Relaxed structures: Ir3Rh

In Ir3Rh, every Rh atom was replaced by Cu, Ru or Pt. Each began in the structure of Ir3Rh, and the atoms and the lattice relaxed within its symmetry.

Ir3Rh (P4/mmm), relaxed in BEEF-vdW (VASP):
{"group": "P4/mmm", "cell": {"a": 2.74, "c": 7.747}, "sites": [["Ir", "1b", 0, 0, 0.5], ["Ir", "2h", 0.5, 0.5, 0.2511], ["Rh", "1a", 0, 0, 0]]}

Ir3Rh (P4/mmm), relaxed in LDA (Quantum ESPRESSO):
{"group": "P4/mmm", "cell": {"a": 2.687, "c": 7.593}, "sites": [["Ir", "1b", 0, 0, 0.5], ["Ir", "2h", 0.5, 0.5, 0.2504], ["Rh", "1a", 0, 0, 0]]}

Ir3Rh (P4/mmm), relaxed in HISS (our DFT code):
{"group": "P4/mmm", "cell": {"a": 2.687, "c": 7.59}, "sites": [["Ir", "1b", 0, 0, 0.5], ["Ir", "2h", 0.5, 0.5, 0.251], ["Rh", "1a", 0, 0, 0]]}

Ir3Rh (P4/mmm), relaxed in vdW-DF-C09 (SIESTA):
{"group": "P4/mmm", "cell": {"a": 2.704, "c": 7.642}, "sites": [["Ir", "1b", 0, 0, 0.5], ["Ir", "2h", 0.5, 0.5, 0.2506], ["Rh", "1a", 0, 0, 0]]}

Ir3Cu (P4/mmm), relaxed in BEEF-vdW (VASP):
{"group": "P4/mmm", "cell": {"a": 2.748, "c": 7.482}, "sites": [["Cu", "1a", 0, 0, 0], ["Ir", "1b", 0, 0, 0.5], ["Ir", "2h", 0.5, 0.5, 0.2478]]}

Ir3Cu (P4/mmm), relaxed in HISS (our DFT code):
{"group": "P4/mmm", "cell": {"a": 2.701, "c": 7.323}, "sites": [["Cu", "1a", 0, 0, 0], ["Ir", "1b", 0, 0, 0.5], ["Ir", "2h", 0.5, 0.5, 0.2494]]}

Ir3Cu (P4/mmm), relaxed in vdW-DF-C09 (SIESTA):
{"group": "P4/mmm", "cell": {"a": 2.717, "c": 7.335}, "sites": [["Cu", "1a", 0, 0, 0], ["Ir", "1b", 0, 0, 0.5], ["Ir", "2h", 0.5, 0.5, 0.2459]]}

Ir3Ru (P4/mmm), relaxed in BEEF-vdW (VASP):
{"group": "P4/mmm", "cell": {"a": 2.734, "c": 7.735}, "sites": [["Ir", "1b", 0, 0, 0.5], ["Ir", "2h", 0.5, 0.5, 0.2466], ["Ru", "1a", 0, 0, 0]]}

Ir3Ru (P4/mmm), relaxed in LDA (Quantum ESPRESSO):
{"group": "P4/mmm", "cell": {"a": 2.683, "c": 7.588}, "sites": [["Ir", "1b", 0, 0, 0.5], ["Ir", "2h", 0.5, 0.5, 0.2464], ["Ru", "1a", 0, 0, 0]]}

Ir3Ru (P4/mmm), relaxed in HISS (our DFT code):
{"group": "P4/mmm", "cell": {"a": 2.68, "c": 7.598}, "sites": [["Ir", "1b", 0, 0, 0.5], ["Ir", "2h", 0.5, 0.5, 0.2472], ["Ru", "1a", 0, 0, 0]]}

Ir3Ru (P4/mmm), relaxed in vdW-DF-C09 (SIESTA):
{"group": "P4/mmm", "cell": {"a": 2.701, "c": 7.635}, "sites": [["Ir", "1b", 0, 0, 0.5], ["Ir", "2h", 0.5, 0.5, 0.2465], ["Ru", "1a", 0, 0, 0]]}

Ir3Pt (P4/mmm), relaxed in LDA (Quantum ESPRESSO):
{"group": "P4/mmm", "cell": {"a": 2.705, "c": 7.692}, "sites": [["Ir", "1b", 0, 0, 0.5], ["Ir", "2h", 0.5, 0.5, 0.2579], ["Pt", "1a", 0, 0, 0]]}

Ir3Pt (P4/mmm), relaxed in r2SCAN+SOC (our DFT code):
{"group": "P4/mmm", "cell": {"a": 2.73, "c": 7.777}, "sites": [["Ir", "1b", 0, 0, 0.5], ["Ir", "2h", 0.5, 0.5, 0.2584], ["Pt", "1a", 0, 0, 0]]}

Ir3Pt (P4/mmm), relaxed in HISS (our DFT code):
{"group": "P4/mmm", "cell": {"a": 2.704, "c": 7.716}, "sites": [["Ir", "1b", 0, 0, 0.5], ["Ir", "2h", 0.5, 0.5, 0.2599], ["Pt", "1a", 0, 0, 0]]}

Ir3Pt (P4/mmm), relaxed in HSE06 (our DFT code):
{"group": "P4/mmm", "cell": {"a": 2.714, "c": 7.747}, "sites": [["Ir", "1b", 0, 0, 0.5], ["Ir", "2h", 0.5, 0.5, 0.2599], ["Pt", "1a", 0, 0, 0]]}

Ir3Pt (P4/mmm), relaxed in vdW-DF-C09 (SIESTA):
{"group": "P4/mmm", "cell": {"a": 2.726, "c": 7.746}, "sites": [["Ir", "1b", 0, 0, 0.5], ["Ir", "2h", 0.5, 0.5, 0.2587], ["Pt", "1a", 0, 0, 0]]}
